Relaxed structures: B3P2As

Hydrostatic pressure was applied to B3P2As. The atoms and the lattice relaxed at each pressure.

B3P2As (Pmm2), at 4 GPa, relaxed in PBEsol (VASP):
{"group": "Pmm2", "cell": {"a": 3.23, "b": 9.692, "c": 4.57}, "sites": [["As", "2h", 0.5, 0.3306, 0.2487], ["B", "1a", 0, 0, 0.0075], ["B", "1d", 0.5, 0.5, 0.5105], ["B", "2g", 0, 0.3319, 0.9824], ["B", "2h", 0.5, 0.1591, 0.5083], ["P", "1b", 0, 0.5, 0.7483], ["P", "1c", 0.5, 0, 0.2531], ["P", "2g", 0, 0.1629, 0.7509]]}

B3P2As (Pmm2), at 8 GPa, relaxed in PBEsol (VASP):
{"group": "Pmm2", "cell": {"a": 3.207, "b": 9.622, "c": 4.536}, "sites": [["As", "2h", 0.5, 0.3305, 0.2488], ["B", "1a", 0, 0, 0.0076], ["B", "1d", 0.5, 0.5, 0.5106], ["B", "2g", 0, 0.3319, 0.9823], ["B", "2h", 0.5, 0.159, 0.5084], ["P", "1b", 0, 0.5, 0.7483], ["P", "1c", 0.5, 0, 0.2529], ["P", "2g", 0, 0.1628, 0.7509]]}

B3P2As (Pmm2), at 16 GPa, relaxed in PBEsol (VASP):
{"group": "Pmm2", "cell": {"a": 3.165, "b": 9.497, "c": 4.477}, "sites": [["As", "2h", 0.5, 0.3305, 0.249], ["B", "1a", 0, 0, 0.0076], ["B", "1d", 0.5, 0.5, 0.5107], ["B", "2g", 0, 0.3319, 0.9819], ["B", "2h", 0.5, 0.159, 0.5086], ["P", "1b", 0, 0.5, 0.7484], ["P", "1c", 0.5, 0, 0.2525], ["P", "2g", 0, 0.1627, 0.7508]]}
